Relaxed structures: Ga2NP

In Ga2NP, every Ga atom was replaced by B or Al. Each began in the structure of Ga2NP, and the atoms and the lattice relaxed within its symmetry.

Ga2NP (Pmc21), relaxed in PBEsol (VASP):
{"group": "Pmc2_1", "cell": {"a": 3.504, "b": 6.08, "c": 5.744}, "sites": [["Ga", "2a", 0, 0.363, 0.9682], ["Ga", "2b", 0.5, 0.205, 0.5308], ["N", "2a", 0, 0.3485, 0.6248], ["P", "2b", 0.5, 0.1699, 0.1262]]}

Ga2NP (Pmc21), relaxed in WC (Quantum ESPRESSO):
{"group": "Pmc2_1", "cell": {"a": 3.507, "b": 6.083, "c": 5.75}, "sites": [["Ga", "2a", 0, 0.3627, 0.9684], ["Ga", "2b", 0.5, 0.2048, 0.5305], ["N", "2a", 0, 0.3484, 0.6248], ["P", "2b", 0.5, 0.1698, 0.1263]]}

Ga2NP (Pmc21), relaxed in PBE (CP2K):
{"group": "Pmc2_1", "cell": {"a": 3.557, "b": 6.18, "c": 5.823}, "sites": [["Ga", "2a", 0, 0.3637, 0.9709], ["Ga", "2b", 0.5, 0.2041, 0.5283], ["N", "2a", 0, 0.3477, 0.6257], ["P", "2b", 0.5, 0.1703, 0.1251]]}

B2NP (Pmc21), relaxed in WC (Quantum ESPRESSO):
{"group": "Pmc2_1", "cell": {"a": 2.871, "b": 5.023, "c": 4.768}, "sites": [["B", "2a", 0, 0.3632, 0.969], ["B", "2b", 0.5, 0.213, 0.529], ["N", "2a", 0, 0.3562, 0.6265], ["P", "2b", 0.5, 0.1651, 0.1255]]}

B2NP (Pmc21), relaxed in PBE (CP2K):
{"group": "Pmc2_1", "cell": {"a": 2.889, "b": 5.046, "c": 4.791}, "sites": [["B", "2a", 0, 0.3628, 0.9704], ["B", "2b", 0.5, 0.2107, 0.5278], ["N", "2a", 0, 0.3551, 0.6265], ["P", "2b", 0.5, 0.1664, 0.1253]]}

Al2NP (Pmc21), relaxed in PBEsol (VASP):
{"group": "Pmc2_1", "cell": {"a": 3.474, "b": 6.039, "c": 5.615}, "sites": [["Al", "2a", 0, 0.3732, 0.9618], ["Al", "2b", 0.5, 0.2106, 0.5426], ["N", "2a", 0, 0.3479, 0.6224], ["P", "2b", 0.5, 0.1726, 0.1233]]}

Al2NP (Pmc21), held on the lattice of Ga2NP, relaxed in PBEsol (VASP):
{"group": "Pmc2_1", "cell": {"a": 3.504, "b": 6.08, "c": 5.744}, "sites": [["Al", "2a", 0, 0.3735, 0.9609], ["Al", "2b", 0.5, 0.2096, 0.5407], ["N", "2a", 0, 0.3481, 0.6239], ["P", "2b", 0.5, 0.1743, 0.1245]]}

Al2NP (Pmc21), held on the lattice of Ga2NP, relaxed in WC (Quantum ESPRESSO):
{"group": "Pmc2_1", "cell": {"a": 3.507, "b": 6.083, "c": 5.75}, "sites": [["Al", "2a", 0, 0.3728, 0.9613], ["Al", "2b", 0.5, 0.2095, 0.54], ["N", "2a", 0, 0.3483, 0.6241], ["P", "2b", 0.5, 0.1741, 0.1246]]}

Al2NP (Pmc21), held on the lattice of Ga2NP, relaxed in PBE (CP2K):
{"group": "Pmc2_1", "cell": {"a": 3.556, "b": 6.18, "c": 5.823}, "sites": [["Al", "2a", 0, 0.3723, 0.9633], ["Al", "2b", 0.5, 0.2087, 0.5382], ["N", "2a", 0, 0.3495, 0.6251], ["P", "2b", 0.5, 0.1746, 0.1234]]}
